Relaxed structures: La8Ge5Sb

One point defect at a time was put into La8Ge5Sb: Sb-on-Ge antisite (site 2 of 2); La vacancy (9-fold site); La interstitial. The perfect cell has 28 atoms. Its lattice was held, and the atoms relaxed.

A neutral Sb-on-Ge antisite (site 2 of 2) in La8Ge5Sb (I-4), 28-atom cell, relaxed in r2SCAN:
28
Lattice="0 0 9.4118 0 -9.472 0 9.472 0 0" pbc="T T T"
La 0.624 -6.497 0.591
La 8.85 -2.972 0.587
Ge 7.103 -5.933 1.166
Ge 2.37 -3.534 1.169
La 4.091 -6.372 1.763
La 5.385 -3.092 1.774
Sb 4.74 -9.468 2.376
La 7.88 -8.844 2.822
La 1.651 -0.664 2.946
Ge 1.197 -7.115 3.542
Ge 8.281 -2.352 3.535
La 7.712 -5.321 4.101
La 1.772 -4.118 4.121
Ge 4.739 -4.74 4.699
La 4.009 -7.665 5.257
La 5.346 -1.79 5.288
Sb 7.097 -8.262 5.865
Ge 2.365 -1.212 5.886
La 0.749 -7.83 6.515
La 8.844 -1.689 6.487
Sb 9.464 -4.76 7.058
La 3.082 -4.083 7.634
La 6.361 -5.343 7.657
Ge 3.533 -7.105 8.237
Ge 5.927 -2.354 8.244
La 2.971 -0.626 8.836
La 6.473 -8.872 8.913
Ge 9.465 -9.469 9.401

A neutral Sb-on-Ge antisite (site 2 of 2) in La8Ge5Sb (I-4), 28-atom cell, relaxed in PBEsol:
28
Lattice="0 0 9.2573 0 -9.2948 0 9.2948 0 0" pbc="T T T"
La 8.649 -2.945 0.55
La 0.649 -6.348 0.552
Ge 6.973 -5.818 1.139
Ge 2.322 -3.464 1.143
La 3.99 -6.233 1.774
La 5.307 -3.052 1.777
Sb 4.646 -9.291 2.346
La 7.74 -8.653 2.753
La 1.592 -0.67 2.862
Ge 1.164 -6.976 3.485
Ge 8.117 -2.306 3.483
La 7.6 -5.252 4.052
La 1.709 -4.005 4.076
Ge 4.651 -4.66 4.627
La 3.902 -7.556 5.164
La 5.281 -1.735 5.179
Sb 6.96 -8.104 5.762
Ge 2.328 -1.2 5.779
La 0.751 -7.704 6.428
La 8.659 -1.64 6.41
Sb 9.288 -4.675 6.94
La 6.222 -5.261 7.502
La 3.047 -3.987 7.478
Ge 3.474 -6.977 8.118
Ge 5.825 -2.3 8.117
La 2.95 -0.65 8.715
La 6.332 -8.666 8.785
Ge 0 -9.293 9.234

A neutral La vacancy (9-fold site) in La8Ge5Sb (I-4), 28-atom cell, relaxed in r2SCAN:
27
Lattice="0 0 9.4118 0 -9.472 0 9.472 0 0" pbc="T T T"
La 0.572 -6.529 0.613
La 8.89 -3.014 0.612
Ge 7.041 -5.811 1.024
Ge 2.395 -3.579 1.118
La 4.042 -6.405 1.756
La 5.411 -3.085 1.766
Sb 4.571 -0.021 2.391
La 1.264 -0.459 2.952
Ge 1.306 -6.955 3.582
Ge 8.281 -2.611 3.587
La 7.684 -5.737 4.002
La 1.78 -3.985 4.092
Ge 4.773 -4.728 4.687
La 5.481 -1.685 5.211
La 4.082 -7.696 5.309
Ge 2.363 -1.164 5.826
Ge 7.069 -8.284 6.096
La 0.632 -7.794 6.514
La 8.826 -1.669 6.501
Sb 0.02 -4.732 7.062
La 6.412 -5.407 7.527
La 3.09 -4.053 7.603
Ge 3.459 -7.049 8.238
Ge 5.95 -2.347 8.231
La 3.079 -0.591 8.805
La 6.665 -8.897 9.168
Ge 0.146 -0.054 9.295

A neutral La vacancy (9-fold site) in La8Ge5Sb (I-4), 28-atom cell, relaxed in PBEsol:
27
Lattice="0 0 9.2573 0 -9.2948 0 9.2948 0 0" pbc="T T T"
La 0.602 -6.371 0.571
La 8.697 -3.001 0.582
Ge 6.915 -5.718 0.995
Ge 2.346 -3.485 1.086
La 3.935 -6.255 1.746
La 5.329 -3.058 1.756
Sb 4.464 -0.025 2.362
La 1.19 -0.458 2.892
Ge 1.274 -6.81 3.532
Ge 8.111 -2.585 3.544
La 7.556 -5.69 3.949
La 1.733 -3.866 4.038
Ge 4.684 -4.634 4.595
La 5.434 -1.616 5.101
La 3.958 -7.569 5.199
Ge 2.333 -1.132 5.728
Ge 6.923 -8.145 6
La 0.641 -7.666 6.443
La 8.656 -1.614 6.438
Sb 0.019 -4.644 6.917
La 6.267 -5.317 7.371
La 3.062 -3.946 7.436
Ge 3.405 -6.917 8.108
Ge 5.858 -2.304 8.099
La 3.063 -0.607 8.677
La 6.524 -8.709 9.061
Ge 0.151 -0.058 9.151

A neutral La interstitial in La8Ge5Sb (I-4), 28-atom cell, relaxed in r2SCAN:
{"group": "P-4", "cell": {"a": 9.472, "c": 9.412}, "sites": [["Ge", "2g", 0, 0.5, 0.2843], ["Ge", "4h", 0.1229, 0.75, 0.6296], ["Ge", "4h", 0.2394, 0.3639, 0.8843], ["La", "1c", 0.5, 0.5, 0], ["La", "4h", 0.0645, 0.8164, 0.3165], ["La", "4h", 0.0765, 0.675, 0.9458], ["La", "4h", 0.1753, 0.431, 0.5767], ["La", "4h", 0.2883, 0.4228, 0.2166], ["Sb", "1a", 0, 0, 0], ["Sb", "1d", 0.5, 0.5, 0.5]]}

A neutral La interstitial in La8Ge5Sb (I-4), 28-atom cell, relaxed in PBEsol:
{"group": "P-4", "cell": {"a": 9.295, "c": 9.257}, "sites": [["Ge", "2g", 0, 0.5, 0.2811], ["Ge", "4h", 0.121, 0.7495, 0.6296], ["Ge", "4h", 0.2404, 0.3637, 0.8821], ["La", "1c", 0.5, 0.5, 0], ["La", "4h", 0.0673, 0.8192, 0.3141], ["La", "4h", 0.0771, 0.6716, 0.9491], ["La", "4h", 0.1743, 0.4285, 0.5726], ["La", "4h", 0.2911, 0.4183, 0.2171], ["Sb", "1a", 0, 0, 0], ["Sb", "1d", 0.5, 0.5, 0.5]]}
